Crystal record: PbSc2HfO6 (R3)

This crystal was modelled from PbBi2SnO6 (R3) by replacing Bi by Sc, then replacing Sn by Hf.

Method
Our DFT code relaxed the cell in r2SCAN, with our DFT code's soft PAW datasets, plane waves to 500 eV, Gaussian smearing of 0.1 eV. That geometry also served for the hybrid HSE06 (VASP). A copy was also relaxed with PBEsol (our DFT code).

Computing times, on virtual CPUs of a shared AMD EPYC server
Method | k-points | One run
r2SCAN (our DFT code) | 7×7×7 | 85 s on 1 CPU
PBEsol (our DFT code) | 7×7×7 | 65 s on 1 CPU
r2SCAN+rVV10 (our DFT code) | 7×7×7 | 68 s on 1 CPU
HISS (our DFT code) | 7×7×7 | 1.7 min on 6 CPUs
HSE06 (VASP) | 6×6×6 | not given
One run is the wall time to compute the 10-atom cell from scratch, at fixed geometry with those k-points, plus any analysis of its bands, orbitals and charges, which differs between methods. HSE06 (VASP) takes its exact exchange from every second k-point along each axis.

Spin-orbit coupling is left out of the properties listed below, though the crystal holds Pb.

Properties
Property | r2SCAN | HSE06 | PBEsol
Band gap (eV) | 3.58 | 4.30 | 3.12
Formation energy (eV/atom) | −3.239 | n/a | −3.039
Volume per atom (Å³) | 13.02 | n/a | 12.84
Bulk modulus (GPa) | n/a | n/a | 152
Harmonic-mean electron mass (m_e) | 1.095 | n/a | 1.056
Harmonic-mean hole mass (m_e) | 6.68 | n/a | n/a

In r2SCAN the gap is direct; the valence edge is mainly O p.

Stability
At 0 K, r2SCAN finds no imaginary vibration at the zone centre.

Structure
The crystal is trigonal (R3). Its primitive cell in POSCAR format:
PbSc2HfO6
1.0
2.7746 1.6019 4.882
-2.7746 1.6019 4.882
0 -3.2039 4.882
O Hf Pb Sc
6 1 1 2
Direct
0.5434 0.1927 0.8808
0.1927 0.8808 0.5434
0.8808 0.5434 0.1927
0.0747 0.4634 0.6053
0.4634 0.6053 0.0747
0.6053 0.0747 0.4634
0.4835 0.4835 0.4835
0.0115 0.0115 0.0115
0.7827 0.7827 0.7827
0.2747 0.2747 0.2747

Hf has 6 O at 2.07 to 2.14 Å; Sc has 6 O at 2.04 to 2.23 Å; Pb has 6 O at 2.44 to 2.72 Å.